Computed properties of SnMoS4 (Pm)

SnMoS4 was modelled from TiMoS4 (Pm; itself made from MoS2 by substitution) by replacing Ti by Zr, then replacing Zr by Sn.

Method
The geometry is from r2SCAN+D3(BJ) (our DFT code, 500 eV cutoff) under symmetry constraints. Values from the hybrid HSE06+D3(BJ) (our DFT code) and rVV10 (our DFT code) follow a separate relaxation.

Computing times, on virtual CPUs of a shared AMD EPYC server
Method | k-points | One run
r2SCAN+D3(BJ) (our DFT code) | 6×10×6 | 94 s on 1 CPU
rVV10 (our DFT code) | 6×10×6 | 60 s on 1 CPU
LAK (VASP) | 6×10×6 | not given
HISS+SOC (our DFT code) | 5×8×5 | 5.7 min on 8 CPUs
HSE06+D3(BJ) (our DFT code) | 5×8×5 | 90 s on 2 CPUs
PBEsol+DMFT (w2dynamics) | 10×6×6 | not given
One run is the wall time to compute the 6-atom cell from scratch, at fixed geometry with those k-points, plus any analysis of its bands, orbitals and charges, which differs between methods. DMFT's k-points and times are for primitive cells, which can have fewer atoms, and one run covers its bands and all the iterations of its loop.

The formation energy's elemental references include the S8 molecule. HSE06+D3(BJ) (our DFT code): In tests on layered crystals, this functional made a layer's own lattice about 1% too small, and put the layers about 3% too close. HSE06+D3(BJ) tends to make a metal's bands too wide and its moments too large, so a GGA is often nearer to measurement. The density of states is a broadened average over interpolated bands, and can be 20% or more from the value at the Fermi level itself.

Structure
data_SnMoS4
_symmetry_space_group_name_H-M 'Pm'
_symmetry_Int_Tables_number 6
_cell_length_a 6.183
_cell_length_b 3.369
_cell_length_c 6.283
_cell_angle_alpha 90
_cell_angle_beta 109.75
_cell_angle_gamma 90
loop_
_atom_site_label
_atom_site_fract_x
_atom_site_fract_y
_atom_site_fract_z
S1 0.3873 0 0.2682
S2 0.2236 0 0.7433
S3 0.945 0.5 0.247
S4 0.7727 0.5 0.7348
Sn1 0.5037 0.5 0.0154
Mo1 0.9997 0 0.9872

Properties
Formation energy (eV/atom): r2SCAN+D3(BJ) gives −0.474, HSE06+D3(BJ) gives −0.446, rVV10 gives −0.444
Volume per atom (Å³): r2SCAN+D3(BJ) gives 20.53, HSE06+D3(BJ) gives 19.15, rVV10 gives 21.45
Bulk modulus (GPa): HSE06+D3(BJ) gives 50, rVV10 gives 36
Density of states at E_F (states/eV per atom): r2SCAN+D3(BJ) gives 0.30, HSE06+D3(BJ) gives 0.25, rVV10 gives 0.41

It has no band gap in r2SCAN+D3(BJ), and the states at the Fermi level are mainly Mo d and S p. It has none in HISS+SOC or HSE06+D3(BJ) either. SCAN+rVV10 in the program VASP has no result, as its relaxation didn't settle in 14 steps. Dynamical mean-field theory (PBEsol+DMFT in w2dynamics; U = 3.2 eV and J = 0.53 eV on Mo d; a static U of 3 eV on S p) describes the paramagnet at 600 K. Such results depend on U and J, and some true Mott insulators stay metals. The paramagnet is a Fermi liquid. It has a mass enhancement of 1.2 and no large unscreened d moment.

Stability
At 0 K, r2SCAN+D3(BJ) finds no imaginary vibration at the zone centre.